WSnS2Te2 (C2)

The starting structure is that of SnS2 (I-42d), with half of the S replaced by Te and half of the Sn replaced by W in one ordered arrangement.

HSE06: hybrid DFT (our DFT code), gave the structure
r2SCAN: meta-GGA DFT (our DFT code), relaxed for itself
PET-OMat-S: machine-learned potential, relaxed for itself
TM: meta-GGA DFT (VASP), at the HSE06 geometry

Computing times, on virtual CPUs of a shared AMD EPYC server
Method | k-points | One run
HSE06 (our DFT code) | 5×5×6 | 1.7 min on 4 CPUs
HSE06 (VASP) | 2×2×3 | not given
r2SCAN (our DFT code) | 5×5×6 | 80 s on 1 CPU
GLLB-SC (GPAW) | 5×5×6 | not given
TM (VASP) | 5×5×6 | not given
B3LYP (our DFT code) | 3×3×3 | 66 s on 1 CPU
PET-OMat-S | n/a | under 1 s on 1 CPU
One run is the wall time to compute the 6-atom cell from scratch, at fixed geometry with those k-points, plus any analysis of its bands, orbitals and charges, which differs between methods. Semilocal runs correct the energies, forces and stresses of HSE06 (VASP) for a coarse k-mesh, and a single run's time leaves them out.

Spin-orbit coupling is left out of the properties listed below, though the crystal holds Te and W. The formation energy's elemental references include the S8 molecule. TM is Tao and Mo's meta-GGA, which comes from an expansion of the density matrix. TM typically makes a semiconductor's gap 1.0 eV too narrow.

data_WSnS2Te2
_symmetry_space_group_name_H-M 'C2'
_symmetry_Int_Tables_number 5
_cell_length_a 9.081
_cell_length_b 10.31
_cell_length_c 6.781
_cell_angle_alpha 90
_cell_angle_beta 128.79
_cell_angle_gamma 90
loop_
_atom_site_label
_atom_site_fract_x
_atom_site_fract_y
_atom_site_fract_z
S1 0.2116 0.4107 0.5318
Sn1 0 0.8165 0
Te1 0.309 0.66 0.0916
W1 0 0.2921 0.5

Sn has 2 S at 2.73 and 2 Te at 2.95 Å.

Property | HSE06 | r2SCAN | PET-OMat-S | TM
Band gap (eV) | 1.79 | 1.28 | n/a | 1.36
Formation energy (eV/atom) | −0.175 | −0.225 | −0.174 | n/a
Volume per atom (Å³) | 41.23 | 37.95 | 39.86 | n/a
Bulk modulus (GPa) | n/a | n/a | 6 | n/a
Harmonic-mean hole mass (m_e) | n/a | 0.42 | n/a | 0.52
Highest TO phonon at Γ (cm⁻¹) | n/a | 470 | 455 | n/a

In HSE06 the gap is indirect. PBEsol in our DFT code disagrees on the volume per atom, giving 34.60 Å³.

At 0 K, PBEsol in our DFT code finds almost no stiffness against one strain.